Crystal record: ZnCN2 (R-3m)

This crystal was derived from MgCN2 (R-3m) by replacing Mg by Zn.

How was it computed?
We optimised the atoms and lattice with plane-wave r2SCAN in VASP, keeping the symmetry. We then ran G0W0@r2SCAN (VASP) on the result.

Computing times, on virtual CPUs of a shared Intel Xeon server
Method | k-points | One run
r2SCAN (VASP) | 11×11×11 | not given
GLLB-SC (GPAW) | 11×11×11 | 2 min on 2 CPUs
SCAN+rVV10 (VASP) | 11×11×11 | not given
DSH (VASP) | 6×6×6 | not given
HSE06 (VASP) | 6×6×6 | not given
G0W0@r2SCAN (VASP) | 6×6×6 | not given
evGW0@r2SCAN (VASP) | 4×4×4 | not given
RPA@r2SCAN (VASP) | n/a | not given
G0W0+BSE (VASP) | 10×10×10 | not given
One run is the wall time to compute the 4-atom cell from scratch, at fixed geometry with those k-points, plus any analysis of its bands, orbitals and charges, which differs between methods. One run of DSH (VASP) leaves out the run for its permittivity. The time of a method with +BSE in its name includes its semilocal bands and screening, but not the run whose gap it borrows. The RPA's time for a cell covers about twenty starts of its program, on the primitive cell and several k-meshes, which count as one run.

The G0W0@r2SCAN gap is rough, as its basis and k-mesh aren't fully converged. The formation energy's elemental references include diamond-cubic C. For the thermal conductivity, force constants were fitted to randomly displaced supercells, with k-meshes of their own, for the phonons' Boltzmann equation with three-phonon, four-phonon and isotope scattering. The crystal is perfect, ordered and at its 0 K volume, and conduction and scattering by electrons are left out. With r2SCAN or PBEsol, half of about 90 measured crystals came within a fifth and nine in ten within a factor of 2, not counting the softest and most anharmonic, for which no value is given. Heat that tunnels between modes is added, by Wigner's formula. Where no program gave Born charges under r2SCAN, PBEsol's were used, which in eleven tests changed a value by up to 4%. Where vibrations are sensitive to thermal motion, as here, PBEsol has typically come out a sixth too low.

Where are the atoms?
The crystal is trigonal, R-3m (No. 166, hexagonal axes), with a = 3.240 Å, c = 14.027 Å. Its sites are C 3b (0, 0, 1/2); N 6c (0, 0, 0.4124); Zn 3a (0, 0, 0).

What does the calculation predict?
Property | Method and value
Band gap (eV) | r2SCAN gives 2.51, G0W0@r2SCAN gives 3.91
Formation energy (eV/atom) | r2SCAN gives −0.153
Volume per atom (Å³) | r2SCAN gives 10.63
Mean lattice thermal conductivity at 300 K (W/(m K)) | r2SCAN gives 5.3

In r2SCAN the gap is indirect; the valence edge is mainly N p; the conduction edge is mainly Zn s and C p. The self-consistent evGW0@r2SCAN in the program VASP gives a band gap of 4.14 eV. RPA@r2SCAN in the program VASP disagrees on the formation energy, giving −0.011 eV/atom. Excitons were added by the Bethe-Salpeter equation (G0W0+BSE, in VASP), on r2SCAN bands moved rigidly to the gap of G0W0@r2SCAN. The equation's k-mesh and limited bands can put its refractive index 5% off, or 10% near the absorption edge. Too narrow a borrowed gap puts the excitons too low by as much, and an index too high. In G0W0+BSE, the mean refractive index at 589 nm is 2.15.

What has been measured?
A sample of this composition has been made, with a cell that fits I-42d (Becker et al., 2001).

What is known of its stability?
At 0 K, PBEsol in the program VASP finds no imaginary vibration at the zone centre. The RPA's numerical error is about 5 meV per atom in a crystal with a clear gap and 15 in one without, or at times three times that, so it doesn't resolve smaller differences. In RPA@r2SCAN (VASP), at the r2SCAN geometry, this crystal's formation energy from the elements is −0.011 eV/atom.